Relaxed structures: IrNi14Ga

One point defect at a time was put into IrNi14Ga: Ni vacancy (site 6 of 7); Ir-on-Ni antisite (site 6 of 7). The perfect cell has 48 atoms. Its lattice was held, and the atoms relaxed.

IrNi14Ga (Amm2), spin-polarized, relaxed in PBEsol:
{"group": "Amm2", "cell": {"a": 8.109, "b": 4.966, "c": 8.62}, "sites": [["Ga", "2b", 0.5, 0, 0.1685], ["Ir", "2b", 0.5, 0, 0.6682], ["Ni", "2a", 0, 0, 0.0002], ["Ni", "2a", 0, 0, 0.5006], ["Ni", "4c", 0.2457, 0, 0.8344], ["Ni", "4c", 0.2462, 0, 0.3346], ["Ni", "4d", 0, 0.2493, 0.2506], ["Ni", "4e", 0.5, 0.2484, 0.9177], ["Ni", "8f", 0.2445, 0.2497, 0.0828]]}

IrNi14Ga (Amm2), spin-polarized, relaxed in r2SCAN (doubtful):
{"group": "Amm2", "cell": {"a": 8.152, "b": 4.979, "c": 8.683}, "sites": [["Ga", "2b", 0.5, 0, 0.169], ["Ir", "2b", 0.5, 0, 0.6694], ["Ni", "2a", 0, 0, 0.4999], ["Ni", "2a", 0, 0, 0.9995], ["Ni", "4c", 0.2454, 0, 0.8347], ["Ni", "4c", 0.2464, 0, 0.3337], ["Ni", "4d", 0, 0.2496, 0.7506], ["Ni", "4e", 0.5, 0.2487, 0.9187], ["Ni", "8f", 0.2444, 0.249, 0.0826]]}

A neutral Ni vacancy (site 6 of 7) in IrNi14Ga (Amm2), 48-atom cell, spin-polarized, relaxed in PBEsol:
47
Lattice="-8.109 0 0 0 7.4494 4.3098 0 7.4494 -4.3098" pbc="T T T"
Ni -4.054 6.214 -3.594
Ni -4.054 8.65 -3.581
Ni -6.114 7.441 -2.874
Ni -1.995 7.441 -2.874
Ni 0 6.203 -2.161
Ni 0 8.695 -2.159
Ga -4.054 4.98 -1.371
Ir -4.054 7.424 -1.392
Ga -4.054 9.933 -1.449
Ni -6.123 1.236 -0.716
Ni -1.986 1.236 -0.716
Ni -6.122 3.729 -0.71
Ni -1.987 3.729 -0.71
Ni -6.123 6.204 -0.701
Ni -1.986 6.204 -0.701
Ni -6.12 8.687 -0.711
Ni -1.989 8.687 -0.711
Ni -6.125 11.18 -0.724
Ni -1.984 11.18 -0.724
Ni 0 2.481 -0.008
Ni 0 4.963 -0.003
Ni 0 7.45 -0.008
Ni 0 9.936 -0.004
Ni 0 12.42 -0.005
Ni -4.054 3.722 0.727
Ni -4.054 8.709 0.704
Ni -4.054 11.201 0.699
Ni -6.112 2.483 1.425
Ni -1.997 2.483 1.425
Ni -6.098 4.98 1.412
Ni -2.011 4.98 1.412
Ni -6.093 7.442 1.411
Ni -2.016 7.442 1.411
Ni -6.114 9.933 1.425
Ni -1.995 9.933 1.425
Ni -6.109 12.417 1.431
Ni -2 12.417 1.431
Ni 0 3.728 2.144
Ni 0 6.211 2.144
Ni 0 8.681 2.145
Ni 0 11.176 2.15
Ir -4.054 4.988 2.813
Ga -4.054 7.437 2.796
Ir -4.054 9.934 2.864
Ni -6.118 6.211 3.584
Ni -1.991 6.211 3.584
Ni 0 7.449 4.309

A neutral Ni vacancy (site 6 of 7) in IrNi14Ga (Amm2), 48-atom cell, spin-polarized, relaxed in r2SCAN (doubtful):
47
Lattice="-8.1518 0 0 0 7.4692 4.3414 0 7.4692 -4.3414" pbc="T T T"
Ni 0 7.468 -4.338
Ni -4.076 8.676 -3.611
Ni -6.139 4.98 -2.893
Ni -2.013 4.98 -2.893
Ni -6.149 7.461 -2.9
Ni -2.002 7.461 -2.9
Ni 0 6.225 -2.176
Ni 0 8.709 -2.173
Ga -4.076 9.959 -1.459
Ga -4.076 4.994 -1.387
Ir -4.076 7.446 -1.421
Ni -6.154 3.744 -0.711
Ni -1.998 3.744 -0.711
Ni -6.158 6.218 -0.705
Ni -1.994 6.218 -0.705
Ni -6.153 8.713 -0.714
Ni -1.998 8.713 -0.714
Ni -6.161 11.203 -0.724
Ni -1.991 11.203 -0.724
Ni 0 2.49 -0.001
Ni 0 4.975 0.002
Ni 0 7.471 -0.003
Ni 0 9.962 0.004
Ni 0 12.454 -0.001
Ni -4.076 3.722 0.732
Ni -4.076 8.733 0.702
Ni -4.076 11.235 0.694
Ni -4.076 13.703 0.71
Ni -6.143 2.49 1.443
Ni -2.009 2.49 1.443
Ni -6.134 4.997 1.418
Ni -2.017 4.997 1.418
Ni -6.127 7.458 1.425
Ni -2.024 7.458 1.425
Ni -6.146 9.956 1.434
Ni -2.006 9.956 1.434
Ni 0 3.74 2.162
Ni 0 6.222 2.161
Ni 0 8.711 2.162
Ni 0 11.202 2.168
Ir -4.076 4.997 2.83
Ga -4.076 7.46 2.816
Ir -4.076 9.962 2.875
Ni -6.15 6.232 3.608
Ni -2.002 6.232 3.608
Ni -6.157 8.707 3.62
Ni -1.995 8.707 3.62

A neutral Ir-on-Ni antisite (site 6 of 7) in IrNi14Ga (Amm2), 48-atom cell, spin-polarized, relaxed in PBEsol:
48
Lattice="-8.109 0 0 0 7.4494 4.3098 0 7.4494 -4.3098" pbc="T T T"
Ni -6.122 7.456 -2.897
Ni -1.987 7.456 -2.897
Ni 0 3.734 -2.159
Ni 0 6.207 -2.176
Ni 0 8.689 -2.162
Ni 0 11.158 -2.151
Ga -4.054 4.952 -1.502
Ir -4.054 7.476 -1.5
Ga -4.054 9.93 -1.448
Ir -4.054 12.386 -1.4
Ni -6.13 1.244 -0.716
Ni -1.979 1.244 -0.716
Ni -6.129 3.724 -0.716
Ni -1.98 3.724 -0.716
Ni -6.139 6.214 -0.734
Ni -1.97 6.214 -0.734
Ni -6.134 8.7 -0.721
Ni -1.975 8.7 -0.721
Ni -6.133 11.164 -0.702
Ni -1.976 11.164 -0.702
Ni -6.132 13.657 -0.708
Ni -1.977 13.657 -0.708
Ni 0 2.486 -0.002
Ni 0 4.971 0
Ni 0 7.451 -0.005
Ni 0 9.928 0.004
Ni 0 12.413 -0.007
Ni -4.054 1.248 0.696
Ni -4.054 3.698 0.717
Ir -4.054 6.194 0.707
Ni -4.054 8.722 0.706
Ni -4.054 11.152 0.723
Ni -4.054 13.664 0.709
Ni -6.116 2.479 1.426
Ni -1.993 2.479 1.426
Ni -6.127 4.953 1.44
Ni -1.982 4.953 1.44
Ni -6.132 7.461 1.432
Ni -1.977 7.461 1.432
Ni -6.12 9.936 1.43
Ni -1.989 9.936 1.43
Ni -6.116 12.415 1.424
Ni -1.993 12.415 1.424
Ni 0 6.211 2.152
Ni 0 8.704 2.158
Ga -4.054 7.459 2.909
Ir -4.054 9.93 2.86
Ni 0 7.452 4.302

A neutral Ir-on-Ni antisite (site 6 of 7) in IrNi14Ga (Amm2), 48-atom cell, spin-polarized, relaxed in r2SCAN (doubtful):
48
Lattice="-8.1518 0 0 0 7.4692 4.3414 0 7.4692 -4.3414" pbc="T T T"
Ni -6.157 7.476 -2.917
Ni -1.995 7.476 -2.917
Ni 0 6.226 -2.2
Ni 0 8.708 -2.176
Ni 0 11.186 -2.165
Ga -4.076 4.968 -1.507
Ir -4.076 7.503 -1.519
Ga -4.076 9.956 -1.463
Ir -4.076 12.412 -1.418
Ni -6.162 1.243 -0.72
Ni -1.99 1.243 -0.72
Ni -6.163 3.739 -0.719
Ni -1.989 3.739 -0.719
Ni -6.178 6.227 -0.736
Ni -1.973 6.227 -0.736
Ni -6.168 8.73 -0.726
Ni -1.984 8.73 -0.726
Ni -6.167 11.193 -0.707
Ni -1.985 11.193 -0.707
Ni -6.164 13.697 -0.708
Ni -1.988 13.697 -0.708
Ni 0 2.49 0.001
Ni 0 4.981 0.006
Ni 0 7.47 -0.001
Ni 0 9.953 0.009
Ni 0 12.446 0
Ni -4.076 1.242 0.688
Ni -4.076 3.693 0.723
Ir -4.076 6.206 0.706
Ni -4.076 8.753 0.697
Ni -4.076 11.188 0.727
Ni -4.076 13.698 0.709
Ni -6.148 2.488 1.442
Ni -2.003 2.488 1.442
Ni -6.165 4.971 1.446
Ni -1.987 4.971 1.446
Ni -6.167 7.484 1.449
Ni -1.985 7.484 1.449
Ni -6.154 9.961 1.438
Ni -1.998 9.961 1.438
Ni -6.148 12.449 1.443
Ni -2.004 12.449 1.443
Ni 0 6.222 2.168
Ni 0 8.734 2.177
Ni 0 11.206 2.166
Ga -4.076 7.474 2.913
Ir -4.076 9.956 2.871
Ni 0 7.471 4.338
